Relaxed structures: NbMnB2

In NbMnB2, the spins of the Mn atoms were started parallel, alternating in sign from one plane of Mn to the next, or absent. Indices refer to the conventional cell of the ordered crystal (Amm2). The atoms, the lattice and the sizes of the moments relaxed in each state.

NbMnB2 (Amm2), spins ferromagnetic, relaxed in PBE (GPAW):
{"group": "Amm2", "cell": {"a": 3.049, "b": 3.187, "c": 8.261}, "sites": [["B", "2a", 0, 0, 0.5637], ["B", "2b", 0.5, 0, 0.4475], ["Mn", "2b", 0.5, 0, 0.1384], ["Nb", "2a", 0, 0, 0.8504]]}

NbMnB2 (Amm2), spins alternating (001) planes, relaxed in PBE (GPAW):
{"group": "Amm2", "cell": {"a": 3.054, "b": 3.188, "c": 8.26}, "sites": [["B", "2a", 0, 0, 0.436], ["B", "2b", 0.5, 0, 0.5525], ["Mn", "2b", 0.5, 0, 0.8621], ["Nb", "2a", 0, 0, 0.1494]]}

NbMnB2 (Amm2), spins alternating (100) planes, relaxed in PBE (GPAW):
{"group": "Amm2", "cell": {"a": 3.02, "b": 3.186, "c": 8.305}, "sites": [["B", "2a", 0, 0, 0.5636], ["B", "2b", 0.5, 0, 0.4479], ["Mn", "2b", 0.5, 0, 0.1384], ["Nb", "2a", 0, 0, 0.8501]]}

NbMnB2 (Amm2), no spin, relaxed in PBE (GPAW):
{"group": "Amm2", "cell": {"a": 2.995, "b": 3.198, "c": 8.221}, "sites": [["B", "2a", 0, 0, 0.5632], ["B", "2b", 0.5, 0, 0.4487], ["Mn", "2b", 0.5, 0, 0.1373], ["Nb", "2a", 0, 0, 0.8508]]}
